Magnetic moments of MnCrNiO4 (Cmcm)

The starting structure is that of CuMnVO4 (Cmcm), with V replaced by Cr, and Cu replaced by Ni.

Method
VASP relaxed the atoms and the lattice in PBE+U, with PBE PAW potentials (O, Cr_pv, Mn_pv, Ni_pv), a 520 eV cutoff, Gaussian smearing of 0.05 eV, U = 3.7 eV on Cr d, U = 3.9 eV on Mn d, U = 6.2 eV on Ni d and 5×5×4 k-points along the computed cell's own vectors. r2SCAN was run once at that geometry, with no U, from the same starting spins. Its potential for Cr has the 3p shell in the core. The spins are collinear and spin–orbit coupling is left out, so no moment has an orbital part. An atom's moment is the part within a sphere round it, so the atoms' moments needn't add up to the cell's. In a test, such moments on V to Ni lay typically 0.2 to 0.4 μB from measured ordered moments. In a test, a search of spin orders like the one below ended with antiparallel spins for three in four known antiferromagnets, and with parallel ones for seven in eight ferromagnets.

Computing times, on virtual CPUs of a shared server
Method | k-points | Work | Runs | Total CPU time
PBE+U (VASP) | 5×5×4 | 1 cell of 14 atoms, relaxed | 14 | 4.1 h
r2SCAN (VASP) | 5×5×4 | 1 cell of 14 atoms, fixed geometry | 1 | 44 min
A total includes any relaxation, mostly from another method's geometry, and further runs for band edges, spin states, other properties or references, whose cells and meshes can differ.

The PBE+U formation energy is against the pure elements, each relaxed by the same method but with no U on Cr, Mn or Ni. It includes the fitted corrections of Wang et al. (2021) that the Materials Project uses: −0.687 eV for each O, −1.999 eV for each Cr, −1.668 eV for each Mn and −2.541 eV for each Ni. In a test on known compounds, such values lay typically 0.05 eV per atom from measured enthalpies, and over 0.18 in one case of ten. It doesn't show whether the crystal is stable against other compounds.

Structure
The crystal is orthorhombic (Cmcm). Its 14-atom cell in JSON:
{"lattice_angstrom": [[2.9158, -4.4521, 0.0], [2.9158, 4.4521, 0.0], [0.0, 0.0, 6.4551]], "species": ["O", "O", "O", "O", "O", "O", "O", "O", "Cr", "Cr", "Mn", "Mn", "Ni", "Ni"], "fractional": [[0.7587, 0.2413, 0.4784], [0.2413, 0.7587, 0.9784], [0.2413, 0.7587, 0.5216], [0.7587, 0.2413, 0.0216], [0.7423, 0.7282, 0.25], [0.2577, 0.2718, 0.75], [0.2718, 0.2577, 0.25], [0.7282, 0.7423, 0.75], [0.6468, 0.3532, 0.25], [0.3532, 0.6468, 0.75], [0.0, 0.0, 0.0], [0.0, 0.0, 0.5], [0.3367, 0.6633, 0.25], [0.6633, 0.3367, 0.75]]}

Spin moments in μB, in the same order of atoms:
PBE+U: −0.05 −0.05 −0.05 −0.05 −0.05 −0.05 −0.05 −0.05 2.19 2.19 4.58 4.58 −1.75 −1.75
r2SCAN: 0.06 0.06 0.06 0.06 0.10 0.10 0.10 0.10 2.08 2.08 4.48 4.48 1.66 1.66

Results
Net spin moment of the 14-atom cell: PBE+U gives 10.00 μB, r2SCAN gives 17.86 μB
Formation energy: PBE+U gives −1.682 eV/atom
Volume: PBE+U gives 11.97 Å³ per atom

In PBE+U the state given has antiparallel spins that don't cancel, and a gap at the computed k-points. Its spins started with sizes of 4 μB on Cr, 5 μB on Mn and 1 μB on Ni. The crystal was first relaxed from a start with parallel spins, and two other patterns of signs were then tried at that geometry. The first state is the one given. The nearest other had antiparallel spins that cancel, and lay 14 meV per atom of Cr, Mn or Ni above it. An order that wasn't tried may lie lower. The relaxation kept the symmetry of the atoms and their starting spins. Any distortions of under 0.02 Å were then averaged out. r2SCAN reached another spin state than PBE+U did.